Relaxed structures: Zr2SSe3

In Zr2SSe3, one Se atom in 12 (site 2 of 3) was replaced by P, As or Br. All runs used one cell of 24 atoms, in which the atoms and the lattice relaxed.

Zr2SSe3 (P3m1), relaxed in rev-vdW-DF2 (VASP):
{"group": "P3m1", "cell": {"a": 3.745, "c": 12.108}, "sites": [["S", "1b", "1/3", "2/3", 0.3769], ["Se", "1b", "1/3", "2/3", 0.8696], ["Se", "1c", "2/3", "1/3", 0.1342], ["Se", "1c", "2/3", "1/3", 0.6261], ["Zr", "1a", 0, 0, 0.0019], ["Zr", "1a", 0, 0, 0.4914]]}

P substituting for Se (site 2 of 3) in Zr2SSe3 (P3m1), 1 in 12, relaxed in rev-vdW-DF2 (VASP):
{"group": "P3m1", "cell": {"a": 7.467, "c": 11.972}, "sites": [["P", "1a", 0, 0, 0.8762], ["S", "1a", 0, 0, 0.3758], ["S", "3d", 0.0012, 0.5006, 0.3766], ["Se", "1c", "2/3", "1/3", 0.1327], ["Se", "1c", "2/3", "1/3", 0.6283], ["Se", "3d", 0.0016, 0.5008, 0.8659], ["Se", "3d", 0.1656, 0.3312, 0.6296], ["Se", "3d", 0.1677, 0.3353, 0.1353], ["Zr", "1b", "1/3", "2/3", 0.4944], ["Zr", "1b", "1/3", "2/3", 0.9998], ["Zr", "3d", 0.3266, 0.1633, 0.9983], ["Zr", "3d", 0.3333, 0.1667, 0.492]]}

As substituting for Se (site 2 of 3) in Zr2SSe3 (P3m1), 1 in 12, relaxed in rev-vdW-DF2 (VASP):
{"group": "P3m1", "cell": {"a": 7.475, "c": 11.995}, "sites": [["As", "1a", 0, 0, 0.8655], ["S", "1a", 0, 0, 0.3761], ["S", "3d", 0.0019, 0.5009, 0.3771], ["Se", "1c", "2/3", "1/3", 0.1341], ["Se", "1c", "2/3", "1/3", 0.6278], ["Se", "3d", 0.0014, 0.5007, 0.8669], ["Se", "3d", 0.1653, 0.3306, 0.6294], ["Se", "3d", 0.1673, 0.3346, 0.1351], ["Zr", "1b", "1/3", "2/3", 0.0002], ["Zr", "1b", "1/3", "2/3", 0.495], ["Zr", "3d", 0.3302, 0.1651, 0.0002], ["Zr", "3d", 0.3335, 0.1667, 0.4918]]}

Br substituting for Se (site 2 of 3) in Zr2SSe3 (P3m1), 1 in 12, spin-polarized, relaxed in rev-vdW-DF2 (VASP):
{"group": "P3m1", "cell": {"a": 7.458, "c": 12.199}, "sites": [["Br", "1a", 0, 0, 0.8644], ["S", "1a", 0, 0, 0.376], ["S", "3d", 0.5001, 0.0002, 0.3755], ["Se", "1c", "2/3", "1/3", 0.1395], ["Se", "1c", "2/3", "1/3", 0.6248], ["Se", "3d", 0.1654, 0.3307, 0.1343], ["Se", "3d", 0.1672, 0.3344, 0.6245], ["Se", "3d", 0.5011, 0.0022, 0.8704], ["Zr", "1b", "1/3", "2/3", 0.0031], ["Zr", "1b", "1/3", "2/3", 0.4896], ["Zr", "3d", 0.3334, 0.1667, 0.4905], ["Zr", "3d", 0.3425, 0.1713, 0.0056]]}
